Tetragonal YCo2Ga2 from first principles

The starting structure is a calculated one from the Alexandria database (agm002333255).

PBEsol: plane-wave DFT (our DFT code), gave the structure
HSE06: hybrid DFT (our DFT code), at the PBEsol geometry
MACE-MPA-0: machine-learned potential, relaxed for itself

Computing times, on virtual CPUs of a shared AMD EPYC server
Method | k-points | One run
PBEsol (our DFT code) | 9×9×4 | 45 s on 1 CPU
TM (VASP) | 9×9×4 | not given
r2SCAN (GPAW) | 9×9×4 | not given
HSE06 (our DFT code) | 9×9×4 | 96 s on 8 CPUs
MACE-MPA-0 | n/a | under 1 s on 1 CPU
One run is the wall time to compute the 10-atom cell from scratch, at fixed geometry with those k-points, plus any analysis of its bands, orbitals and charges, which differs between methods.

The properties listed below are for a state with no moment on Co. HSE06 tends to make a metal's bands too wide and its moments too large, so a GGA is often nearer to measurement. The density of states is a broadened average over interpolated bands, and can be 20% or more from the value at the Fermi level itself.

The crystal is tetragonal (P4/nmm). Its primitive cell in POSCAR format:
YCo2Ga2
1.0
4.0264 0 0
0 4.0264 0
0 0 9.5648
Co Ga Y
4 4 2
Direct
0 0 0
0.5 0.5 0
0.5 0 0.6314
0 0.5 0.3686
0 0 0.5
0.5 0.5 0.5
0.5 0 0.8757
0 0.5 0.1243
0.5 0 0.2393
0 0.5 0.7607

Formation energy (eV/atom): PBEsol gives −0.430, MACE-MPA-0 gives −0.412
Volume per atom (Å³): PBEsol gives 15.51, MACE-MPA-0 gives 16.15
Bulk modulus (GPa): PBEsol gives 131, MACE-MPA-0 gives 102
Density of states at E_F (states/eV per atom): PBEsol gives 0.68, HSE06 gives 0.44
Shear modulus (GPa): PBEsol gives 39, MACE-MPA-0 gives 28
Debye temperature from elasticity (K): PBEsol gives 307, MACE-MPA-0 gives 264
Highest phonon at Γ (cm⁻¹): PBEsol gives 289, MACE-MPA-0 gives 260

It has no band gap in PBEsol. It has none in HSE06 either.

At 0 K, PBEsol finds no imaginary vibration at the zone centre.